Relaxed structures: Ti2Te2P

In a sheet of Ti2Te2P, a fraction x of the Ti atoms was replaced by Zr. Every composition used one cell of 10 atoms with 4 of these sites, and the atoms and the in-plane lattice relaxed.

A sheet of Ti2Te2P, relaxed in PBEsol (GPAW):
10
Lattice="0 6.2029 0 -3.5804 0 0 0 0 19.2404" pbc="T T F"
Te 0 2.07 6.481
Te -1.79 5.171 6.481
Ti -1.79 1.034 8.307
Ti 0 4.135 8.307
P 0 0 9.62
P -1.79 3.101 9.62
Ti 0 2.067 10.933
Ti -1.79 5.169 10.933
Te -1.79 1.032 12.76
Te 0 4.133 12.76

A sheet of ZrTi3Te4P2, relaxed in PBEsol (GPAW):
10
Lattice="0 6.2948 0 -3.6307 0 0 0 0 19.3672" pbc="T T F"
Te 0 2.185 6.424
Te -1.815 5.16 6.502
Zr -1.815 1.045 8.319
Ti 0 4.2 8.376
P -1.815 3.191 9.724
P 0 6.252 9.76
Ti 0 2.104 11.01
Ti -1.815 5.24 11.05
Te -1.815 1.06 12.827
Te 0 4.183 12.843

A sheet of ZrTiTe2P, relaxed in PBEsol (GPAW):
10
Lattice="0 6.393 0 -3.6801 0 0 0 0 19.43" pbc="T T F"
Te 0 2.237 6.436
Te -1.84 5.225 6.533
Zr -1.84 1.067 8.292
Ti 0 4.264 8.398
P 0 0 9.715
P -1.84 3.197 9.715
Ti 0 2.129 11.032
Zr -1.84 5.327 11.138
Te -1.84 1.168 12.897
Te 0 4.156 12.994

A sheet of Zr3TiTe4P2, relaxed in PBEsol (GPAW):
10
Lattice="0 6.4608 0 -3.7285 0 0 0 0 19.4928" pbc="T T F"
Te 0 2.14 6.447
Te -1.864 5.399 6.431
Zr 0 4.31 8.332
Zr -1.864 1.074 8.374
P -1.864 3.271 9.787
P 0 6.42 9.818
Ti -1.864 5.378 11.112
Zr 0 2.16 11.185
Te 0 4.402 12.949
Te -1.864 0.98 13.029

A sheet of Zr2Te2P, relaxed in PBEsol (GPAW):
10
Lattice="0 6.5339 0 -3.7748 0 0 0 0 19.5556" pbc="T T F"
Te 0 2.179 6.457
Te -1.887 5.446 6.457
Zr -1.887 1.089 8.352
Zr 0 4.356 8.352
P 0 0 9.778
P -1.887 3.267 9.778
Zr 0 2.178 11.204
Zr -1.887 5.445 11.204
Te -1.887 1.088 13.099
Te 0 4.355 13.099
